Relaxed structures: Nb2WMoSe8

In Nb2WMoSe8, every Se atom was replaced by S or Te. Each began in the structure of Nb2WMoSe8, and the atoms and the lattice relaxed within its symmetry.

Nb2WMoSe8 (Pmm2), relaxed in rev-vdW-DF2 (VASP):
{"group": "Pmm2", "cell": {"a": 3.379, "b": 12.853, "c": 5.85}, "sites": [["Mo", "1c", 0.5, 0, 0.837], ["Nb", "1a", 0, 0, 0.3284], ["Nb", "1d", 0.5, 0.5, 0.1771], ["Se", "2g", 0, 0.1287, 0.6707], ["Se", "2g", 0, 0.3661, 0.3365], ["Se", "2h", 0.5, 0.1321, 0.163], ["Se", "2h", 0.5, 0.3721, 0.8301], ["W", "1b", 0, 0.5, 0.6568]]}

Nb2WMoS8 (Pmm2), relaxed in rev-vdW-DF2 (VASP):
{"group": "Pmm2", "cell": {"a": 3.252, "b": 12.156, "c": 5.641}, "sites": [["Mo", "1c", 0.5, 0, 0.8348], ["Nb", "1a", 0, 0, 0.3287], ["Nb", "1d", 0.5, 0.5, 0.1725], ["S", "2g", 0, 0.1269, 0.6707], ["S", "2g", 0, 0.3702, 0.3393], ["S", "2h", 0.5, 0.1292, 0.161], ["S", "2h", 0.5, 0.3729, 0.8291], ["W", "1b", 0, 0.5, 0.6636]]}

Nb2WMoS8 (Pmm2), held on the lattice of Nb2WMoSe8, relaxed in rev-vdW-DF2 (VASP):
{"group": "Pmm2", "cell": {"a": 3.379, "b": 12.853, "c": 5.85}, "sites": [["Mo", "1c", 0.5, 0, 0.8349], ["Nb", "1a", 0, 0, 0.3282], ["Nb", "1d", 0.5, 0.5, 0.1728], ["S", "2g", 0, 0.1172, 0.6712], ["S", "2g", 0, 0.3801, 0.3407], ["S", "2h", 0.5, 0.1194, 0.1604], ["S", "2h", 0.5, 0.3825, 0.8278], ["W", "1b", 0, 0.5, 0.6638]]}
